Computed properties of IrCo2Ag (Pmmm)

The starting structure is that of NiPt (P4/mmm), with Pt replaced by equal parts of Ir and Ag and Ni replaced by Co in one ordered arrangement.

How was it computed?
We optimised the atoms and lattice with plane-wave PBE in VASP, keeping the symmetry. For comparison we relaxed it with the machine-learned potential PET-OMat-S.

Computing times, on virtual CPUs of a shared server
Method | k-points | One run
PBE (VASP) | 14×10×7 | 4.2 min on 2 CPUs
PET-OMat-S | n/a | under 1 s on 1 CPU
One run is the wall time to compute the 4-atom cell from scratch, at fixed geometry with those k-points, plus any analysis of its bands, orbitals and charges, which differs between methods.

The plasma energy is the unscreened one, from the bands' slopes on the Fermi surface, which was sampled on a fine grid of its own, and not on the k-mesh. It is not the plasmon's energy, which is shifted by transitions between bands. Among metals that have been measured, Drude fits to optical data mostly come within 10% of such values for simple and noble metals. They are up to about 40% lower for transition metals and their compounds, and lower still for strongly correlated ones. The mean over directions is a root mean square. Spin-orbit coupling can matter with Ir: in tests on metals with 5d elements, it lowered the plasma energy by 5% typically and 17% at most. Bulk IrCo2Ag was computed with parallel spins. At its relaxed geometry under PBE, the lower of two antiparallel starts ends about 20 meV per magnetic atom higher, and no other order was tried.

Where are the atoms?
data_IrCo2Ag
_symmetry_space_group_name_H-M 'Pmmm'
_symmetry_Int_Tables_number 47
_cell_length_a 2.688
_cell_length_b 3.673
_cell_length_c 5.568
_cell_angle_alpha 90
_cell_angle_beta 90
_cell_angle_gamma 90
loop_
_atom_site_label
_atom_site_fract_x
_atom_site_fract_y
_atom_site_fract_z
Co1 0.5 0.5 0.2825
Ag1 0 0 0
Ir1 0 0 0.5

What is known of its stability?
At 0 K, PET-OMat-S finds no imaginary vibration in a supercell of 64 atoms. In PBE it is unstable against its elements.

What does the calculation predict?
Property | PBE | PET-OMat-S
Formation energy (eV/atom) | 0.267 | 0.257
Spin moment per atom (μB) | 0.94 | n/a
Volume per atom (Å³) | 13.75 | 13.65
Drude plasma energy (mean over directions), in eV | 4.98 | n/a

It has no band gap in PBE, and the states at the Fermi level are mainly Co d.